Relaxed structures: RhPdGa

One point defect at a time was put into RhPdGa: Rh-on-Ga antisite; Pd-on-Ga antisite. The perfect cell has 27 atoms. Its lattice was held, and the atoms relaxed.

RhPdGa (I4mm), relaxed in r2SCAN+SOC:
{"group": "I4mm", "cell": {"a": 2.912, "c": 9.995}, "sites": [["Ga", "2a", 0, 0, 0.6455], ["Pd", "2a", 0, 0, 0.3051], ["Rh", "2a", 0, 0, 0.9999]]}

A neutral Rh-on-Ga antisite in RhPdGa (I4mm), 27-atom cell, relaxed in r2SCAN (doubtful: the result may have an error that comes from the set-up or the analysis):
{"group": "I4mm", "cell": {"a": 8.732, "c": 10.002}, "sites": [["Ga", "8c", 0.1685, 0.1685, 0.811], ["Ga", "8d", 0, 0.3187, 0.3146], ["Pd", "2a", 0, 0, 0.9664], ["Pd", "8c", 0.1679, 0.1679, 0.4818], ["Pd", "8d", 0, 0.3359, 0.9666], ["Rh", "2a", 0, 0, 0.3114], ["Rh", "2a", 0, 0, 0.6689], ["Rh", "8c", 0.168, 0.168, 0.158], ["Rh", "8d", 0, 0.3386, 0.6698]]}

A neutral Rh-on-Ga antisite in RhPdGa (I4mm), 27-atom cell, relaxed in PBEsol (doubtful: the result may have an error that comes from the set-up or the analysis):
{"group": "I4mm", "cell": {"a": 8.689, "c": 9.944}, "sites": [["Ga", "8c", 0.1691, 0.1691, 0.8115], ["Ga", "8d", 0, 0.3181, 0.3151], ["Pd", "2a", 0, 0, 0.9659], ["Pd", "8c", 0.1675, 0.1675, 0.4831], ["Pd", "8d", 0, 0.3362, 0.9671], ["Rh", "2a", 0, 0, 0.3119], ["Rh", "2a", 0, 0, 0.6687], ["Rh", "8c", 0.1673, 0.1673, 0.1565], ["Rh", "8d", 0, 0.3389, 0.6687]]}

A neutral Rh-on-Ga antisite in RhPdGa (I4mm), 27-atom cell, relaxed in r2SCAN+SOC (doubtful: the result may have an error that comes from the set-up or the analysis):
{"group": "I4mm", "cell": {"a": 8.735, "c": 9.995}, "sites": [["Ga", "8c", 0.1684, 0.1684, 0.811], ["Ga", "8d", 0, 0.3189, 0.3146], ["Pd", "2a", 0, 0, 0.9665], ["Pd", "8c", 0.1681, 0.1681, 0.4817], ["Pd", "8d", 0, 0.3358, 0.9667], ["Rh", "2a", 0, 0, 0.3114], ["Rh", "2a", 0, 0, 0.6685], ["Rh", "8c", 0.1681, 0.1681, 0.1582], ["Rh", "8d", 0, 0.3385, 0.6697]]}

A neutral Pd-on-Ga antisite in RhPdGa (I4mm), 27-atom cell, relaxed in r2SCAN (doubtful: the result may have an error that comes from the set-up or the analysis):
{"group": "I4mm", "cell": {"a": 8.732, "c": 10.002}, "sites": [["Ga", "8c", 0.168, 0.168, 0.8101], ["Ga", "8d", 0, 0.3199, 0.3143], ["Pd", "2a", 0, 0, 0.319], ["Pd", "2a", 0, 0, 0.967], ["Pd", "8c", 0.171, 0.171, 0.4813], ["Pd", "8d", 0, 0.3354, 0.9671], ["Rh", "2a", 0, 0, 0.6666], ["Rh", "8c", 0.1684, 0.1684, 0.1583], ["Rh", "8d", 0, 0.3387, 0.6694]]}

A neutral Pd-on-Ga antisite in RhPdGa (I4mm), 27-atom cell, relaxed in PBEsol (doubtful: the result may have an error that comes from the set-up or the analysis):
{"group": "I4mm", "cell": {"a": 8.689, "c": 9.944}, "sites": [["Ga", "8c", 0.1685, 0.1685, 0.8102], ["Ga", "8d", 0, 0.3196, 0.315], ["Pd", "2a", 0, 0, 0.3197], ["Pd", "2a", 0, 0, 0.9663], ["Pd", "8c", 0.1706, 0.1706, 0.4825], ["Pd", "8d", 0, 0.3354, 0.9676], ["Rh", "2a", 0, 0, 0.6659], ["Rh", "8c", 0.1673, 0.1673, 0.157], ["Rh", "8d", 0, 0.3391, 0.6682]]}

A neutral Pd-on-Ga antisite in RhPdGa (I4mm), 27-atom cell, relaxed in r2SCAN+SOC (doubtful: the result may have an error that comes from the set-up or the analysis):
{"group": "I4mm", "cell": {"a": 8.735, "c": 9.995}, "sites": [["Ga", "8c", 0.1679, 0.1679, 0.81], ["Ga", "8d", 0, 0.3201, 0.3143], ["Pd", "2a", 0, 0, 0.3193], ["Pd", "2a", 0, 0, 0.967], ["Pd", "8c", 0.1711, 0.1711, 0.4813], ["Pd", "8d", 0, 0.3353, 0.9672], ["Rh", "2a", 0, 0, 0.6663], ["Rh", "8c", 0.1683, 0.1683, 0.1584], ["Rh", "8d", 0, 0.3387, 0.6693]]}
